Relaxed structures: GaIn3As4

Films of GaIn3As4 with (11-20) faces were cut to different thicknesses. Each has the bulk's composition, and bare surfaces. Indices refer to the conventional cell of the ordered crystal (R3m). On the cubic axes of the simpler crystal in which In and Ga aren't told apart, (11-20) is of the type {110}. The in-plane lattice was held at the bulk's, and all atoms relaxed.

The (11-20) surface of GaIn3As4 (R3m), 4.3 Å film, relaxed in PBE:
16
Lattice="14.2691 -0.0001 0 -1.2964 7.3359 0 0 0 15.1509" pbc="T T F"
As 0.786 1.574 6.167
As 11.105 3.471 6.169
As 3.471 7.013 6.198
As 7.077 5.26 6.419
In 3.234 1.593 7.212
In 13.546 3.488 7.234
In 9.578 5.31 7.327
Ga 5.688 7.137 7.263
In 10.226 1.642 7.824
Ga 6.336 3.469 7.887
In 2.586 5.261 7.939
In 12.898 7.156 7.917
As 7.725 1.592 8.732
As 4.119 3.345 8.952
As 0.137 5.242 8.984
As 10.457 7.139 8.982

The (11-20) surface of GaIn3As4 (R3m), 6.5 Å film, relaxed in PBE:
24
Lattice="14.2691 -0.0001 0 -1.2964 7.3359 0 0 0 17.3018" pbc="T T F"
As 0.68 1.328 6.193
As 10.966 3.169 6.206
As 3.415 6.846 6.224
As 6.948 5.058 6.416
In 3.238 1.63 6.828
In 13.53 3.472 6.834
In 9.556 5.304 6.875
Ga 5.719 7.134 7.022
In 0.156 0.282 8.651
As 7.733 1.579 8.651
In 10.415 2.083 8.651
As 4.093 3.386 8.651
Ga 6.558 3.912 8.651
As 0.145 5.241 8.651
In 2.812 5.749 8.651
As 10.468 7.086 8.651
Ga 5.719 7.134 10.28
In 9.556 5.304 10.426
In 3.238 1.63 10.474
In 13.53 3.472 10.468
As 6.948 5.058 10.886
As 0.68 1.328 11.108
As 10.966 3.169 11.096
As 3.415 6.846 11.078

The (11-20) surface of GaIn3As4 (R3m), 8.6 Å film, relaxed in PBE:
32
Lattice="14.2691 -0.0001 0 -1.2964 7.3359 0 0 0 19.4526" pbc="T T F"
As 0.698 1.345 6.144
As 10.956 3.183 6.14
As 3.439 6.869 6.176
As 6.943 5.055 6.486
In 3.227 1.577 6.945
In 13.488 3.406 6.927
In 9.538 5.236 7.033
Ga 5.686 7.101 7.149
In 0.099 0.158 8.474
In 10.365 1.967 8.461
In 2.739 5.626 8.452
Ga 6.512 3.803 8.613
As 7.711 1.518 8.737
As 4.059 3.322 8.746
As 0.104 5.165 8.693
As 10.435 7.022 8.749
As 11.083 3.354 10.704
As 7.063 5.186 10.715
As 3.411 6.99 10.707
Ga 7.16 0.135 10.84
As 0.752 1.497 10.759
In 3.387 1.958 11.001
In -0.549 3.826 10.978
In 9.717 5.635 10.992
Ga 6.334 3.433 12.304
In 10.186 1.568 12.419
In 2.579 5.245 12.507
In 12.84 7.074 12.526
As 7.591 1.387 12.966
As 4.087 3.201 13.277
As 0.05 5.013 13.308
As 10.308 6.851 13.313

The (11-20) surface of GaIn3As4 (R3m), 10.8 Å film, relaxed in PBE:
40
Lattice="14.2691 -0.0001 0 -1.2964 7.3359 0 0 0 21.6035" pbc="T T F"
As 0.678 1.294 6.148
As 10.924 3.112 6.174
As 3.435 6.828 6.21
As 6.91 5.021 6.527
In 3.215 1.55 6.889
In 13.474 3.369 6.875
In 9.514 5.195 6.973
Ga 5.678 7.083 7.173
In 0.094 0.15 8.516
In 2.752 5.63 8.53
In 10.355 1.965 8.551
As 0.108 5.161 8.603
As 10.43 7.014 8.635
As 4.066 3.319 8.651
Ga 6.516 3.801 8.689
As 7.703 1.509 8.762
Ga 7.152 0.086 10.802
As 0.713 1.443 10.802
In 3.343 1.922 10.802
As 11.039 3.294 10.802
In -0.584 3.787 10.802
As 7.043 5.125 10.802
In 9.708 5.615 10.802
As 3.393 6.945 10.802
As 7.703 1.509 12.842
Ga 6.516 3.801 12.915
As 4.066 3.319 12.952
As 0.108 5.161 13
As 10.43 7.014 12.969
In 0.094 0.15 13.088
In 10.355 1.965 13.053
In 2.752 5.63 13.074
Ga 5.678 7.083 14.43
In 9.514 5.195 14.631
In 3.215 1.55 14.715
In 13.474 3.369 14.728
As 6.91 5.021 15.076
As 10.924 3.112 15.429
As 3.435 6.828 15.393
As 0.678 1.294 15.456
